Relaxed structures: Cu3Se2Te

In Cu3Se2Te, every Cu atom was replaced by Mn or Fe. Each began in the structure of Cu3Se2Te, and the atoms and the lattice relaxed within its symmetry.

Mn3Se2Te (P3m1), held on the lattice of Cu3Se2Te, spin-polarized, relaxed in PBEsol (VASP):
{"group": "P3m1", "cell": {"a": 3.969, "c": 17.891}, "sites": [["Mn", "1a", 0, 0, 0.1865], ["Mn", "1a", 0, 0, 0.6049], ["Mn", "1a", 0, 0, 0.8841], ["Mn", "1c", "2/3", "1/3", 0.1163], ["Mn", "1c", "2/3", "1/3", 0.3785], ["Mn", "1c", "2/3", "1/3", 0.8233], ["Se", "1b", "1/3", "2/3", 0.0962], ["Se", "1b", "1/3", "2/3", 0.4137], ["Se", "1b", "1/3", "2/3", 0.5727], ["Se", "1c", "2/3", "1/3", 0.2472], ["Te", "1a", 0, 0, 0.7472], ["Te", "1b", "1/3", "2/3", 0.9292]]}
